Crystal record: V2CoRh3Pt2 (Fmmm)

This crystal was modelled from VCo2Pt (P4/mmm) by replacing 75% of the Co by Rh in an ordered pattern.

Method
We optimised the atoms and lattice with plane-wave r2SCAN, keeping the symmetry. For comparison we relaxed it with PBEsol and the machine-learned potential MACE-MPA-0.

Computing times, on virtual CPUs of a shared AMD EPYC server
Method | k-points | One run
r2SCAN | 11×11×11 | 3.1 min on 2 CPUs
PBEsol | 11×11×11 | 2 min on 2 CPUs
r2SCAN+rVV10 | 11×11×11 | 2.1 min on 2 CPUs
MACE-MPA-0 | n/a | under 1 s on 1 CPU
PBEsol+DMFT (w2dynamics) | 8×8×8 | not given
One run is the wall time to compute the 8-atom cell from scratch, at fixed geometry with those k-points, plus any analysis of its bands, orbitals and charges, which differs between methods. DMFT's k-points and times are for primitive cells, which can have fewer atoms, and one run covers its bands and all the iterations of its loop.

r2SCAN tends to overstate a metal's moments. The density of states is a broadened average over interpolated bands, and can be 20% or more from the value at the Fermi level itself. Bulk V2CoRh3Pt2 was computed with parallel spins. At its relaxed geometry under PBEsol, the lower of two antiparallel starts ends within 15 meV per magnetic atom, so the true order is left open. That test may not hold for r2SCAN, which finds much larger moments.

Structure
The crystal is orthorhombic (Fmmm). Its primitive cell in extended XYZ format, in Å:
8
Lattice="3.7744 2.7091 -2.7091 3.7744 -2.7091 2.7091 3.7744 -2.6654 -2.6654" pbc="T T T"
V 0 0 0
V 3.774 0 0
Rh 1.887 -1.333 -1.333
Rh 5.662 -1.333 -1.333
Rh 1.887 1.355 -1.355
Co 1.887 -1.355 1.355
Pt 3.774 -2.687 0.022
Pt 3.774 0.022 -2.687

Stability
At 0 K, r2SCAN finds no imaginary vibration at the zone centre. Its r2SCAN energy of mixing from VCo2Pt and VRh2Pt in the P4/mmm structure is −17 meV/atom.

Properties
Property | Method and value
Formation energy (eV/atom) | PBEsol gives −0.400, MACE-MPA-0 gives −0.399
Spin moment per atom (μB) | PBEsol gives 0.09
Volume per atom (Å³) | PBEsol gives 13.24, MACE-MPA-0 gives 13.88
Bulk modulus (GPa) | PBEsol gives 270, MACE-MPA-0 gives 257
Density of states within 0.4 eV of E_F (states/eV per atom) | PBEsol gives 1.00
Shear modulus (GPa) | PBEsol gives 161, MACE-MPA-0 gives 152

Dynamical mean-field theory (PBEsol+DMFT in w2dynamics; U = 7.3 eV and J = 0.88 eV on Co d; U = 4.5 eV and J = 0.67 eV on Rh d; U = 4.9 eV and J = 0.64 eV on V d) describes the paramagnet at 600 K. Such results depend on U and J. The paramagnet is a Fermi liquid. It has a mass enhancement of 1.5 and no large unscreened d moment.